Ta3MoSe8 (Imm2)

Ta3MoSe8 was modelled from MoSe2 (P63/mmc) by replacing 75% of the Mo by Ta in an ordered pattern.

Method
VASP relaxed the cell in r2SCAN+D3(BJ), with PBE PAW potentials (Se, Mo_sv, Ta_pv), a 450 eV cutoff, Gaussian smearing of 0.1 eV. A copy was also relaxed with rev-vdW-DF2 (VASP).

Computing times, on virtual CPUs of a shared Intel Xeon server
Method | k-points | One run
r2SCAN+D3(BJ) (VASP) | 9×9×9 | 3.6 min on 12 CPUs
rev-vdW-DF2 (VASP) | 9×9×9 | 4.1 min on 12 CPUs
r2SCAN+rVV10 (VASP) | 9×9×9 | 5.4 min on 12 CPUs
One run is the wall time to compute the 12-atom cell from scratch, at fixed geometry with those k-points, plus any analysis of its bands, orbitals and charges, which differs between methods.

The density of states is a broadened average over interpolated bands, and can be 20% or more from the value at the Fermi level itself. The k-mesh alone can make changes of about 3% in the density of states, so its trend here is hardly resolved.

Structure
The crystal is orthorhombic (Imm2). Its primitive cell in POSCAR format:
Ta3MoSe8
1.0
3.4175 0 0
0 -5.9274 0
-1.7087 2.9637 -12.9107
Se Ta Mo
8 3 1
Direct
0.5603 0.8941 0.1206
0.0603 0.3944 0.1207
0.3109 0.9742 0.6218
0.8122 0.4817 0.6244
0.6897 0.0238 0.3793
0.1897 0.5235 0.3794
0.4391 0.1024 0.8782
0.9378 0.6074 0.8756
0.125 0.7923 0.25
0.625 0.2922 0.25
0.875 0.2038 0.75
0.375 0.7102 0.75

Properties
Property | Method and value
Formation energy (eV/atom) | r2SCAN+D3(BJ) gives −0.872, rev-vdW-DF2 gives −0.769
Volume per atom (Å³) | r2SCAN+D3(BJ) gives 21.79, rev-vdW-DF2 gives 21.73
Density of states within 0.4 eV of E_F (states/eV per atom) | r2SCAN+D3(BJ) gives 0.56, rev-vdW-DF2 gives 0.61

It has no band gap in r2SCAN+D3(BJ), and the states at the Fermi level are mainly Ta d and Se p.